Orthorhombic Hf2WMoO8 from first principles

Hf2WMoO8 was derived from Hf2WTiO8 (Cmmm; itself made from TiO2 by substitution) by replacing Ti by Mo.

How was it computed?
VASP relaxed the cell in LDA, with PBE PAW potentials (O, Mo_sv, Hf_pv, W_sv), a 520 eV cutoff, Gaussian smearing of 0.1 eV. A copy was also relaxed with the machine-learned potential PET-OMat-S.

Computing times, on virtual CPUs of a shared server
Method | k-points | One run
LDA (VASP) | 6×6×5 | 3.8 min on 4 CPUs
PET-OMat-S | n/a | under 1 s on 1 CPU
One run is the wall time to compute the 12-atom cell from scratch, at fixed geometry with those k-points, plus any analysis of its bands, orbitals and charges, which differs between methods.

LDA often misses the gap of magnetic compounds like this one. The density of states is a broadened average over interpolated bands, and can be 20% or more from the value at the Fermi level itself. The spins were started parallel, and another order may lie lower.

What does the calculation predict?
Property | Method and value
Formation energy (eV/atom) | LDA gives −2.962
Spin moment per atom (μB) | LDA gives 0.16
Volume per atom (Å³) | LDA gives 11.66, PET-OMat-S gives 12.58
Bulk modulus (GPa) | PET-OMat-S gives 208
Density of states within 0.4 eV of E_F (states/eV per atom) | LDA gives 0.49

It has no band gap in LDA, and the states at the Fermi level are mainly W d and Mo d.

What is known of its stability?
At 0 K, PET-OMat-S finds no imaginary vibration in a supercell of 48 atoms.

Where are the atoms?
The crystal is orthorhombic, Cmmm (No. 65), with a = 6.706 Å, b = 6.824 Å, c = 6.113 Å. Its sites are O 4g (0.301, 0, 0), 8n (0, 0.197, 0.263), 4h (0.294, 0, 1/2); Mo 2a (0, 0, 0); Hf 4l (0, 1/2, 0.247); W 2d (0, 0, 1/2).